Computed properties of CuTe5 (Cmmm)

CuTe5 was built from MnTe5 (Cmmm) by replacing Mn by Co, then replacing Co by Cu.

r2SCAN: meta-GGA DFT (VASP), gave the structure
HSE06: hybrid DFT (VASP), at the r2SCAN geometry
PBEsol: plane-wave DFT (VASP), relaxed for itself
PET-OMat-S: machine-learned potential, relaxed for itself

Computing times, on virtual CPUs of a shared Intel Xeon server
Method | k-points | One run
r2SCAN (VASP) | 10×10×7 | not given
r2SCAN (GPAW) | 10×10×7 | 6.2 min on 8 CPUs
PBEsol (VASP) | 10×10×7 | not given
HSE06 (VASP) | 8×8×6 | not given
PET-OMat-S | n/a | under 1 s on 1 CPU
One run is the wall time to compute the 6-atom cell from scratch, at fixed geometry with those k-points, plus any analysis of its bands, orbitals and charges, which differs between methods. HSE06 (VASP) takes its exact exchange from every second k-point along each axis.

HSE06 tends to make a metal's bands too wide and its moments too large, so a GGA is often nearer to measurement. The density of states is a broadened average over interpolated bands, and can be 20% or more from the value at the Fermi level itself.

The crystal is orthorhombic (Cmmm). Its primitive cell in extended XYZ format, in Å:
6
Lattice="2.023 -7.465 0 2.023 7.465 0 0 0 6.115" pbc="T T T"
Cu 0 0 0
Te 0 0 3.057
Te 2.023 -1.769 0
Te 2.023 1.769 0
Te 2.023 -2.189 3.057
Te 2.023 2.189 3.057

Formation energy (eV/atom): r2SCAN gives 0.049, PBEsol gives 0.039, PET-OMat-S gives 0.039
Volume per atom (Å³): r2SCAN gives 30.78, PBEsol gives 28.40, PET-OMat-S gives 32.97
Density of states at E_F (states/eV per atom): r2SCAN gives 0.35, HSE06 gives 0.25, PBEsol gives 0.41

It has no band gap in r2SCAN, and the states at the Fermi level are mainly Te p and Cu d. It has none in HSE06 either.

At 0 K, PET-OMat-S finds almost no stiffness against one strain. In r2SCAN it is unstable against its elements.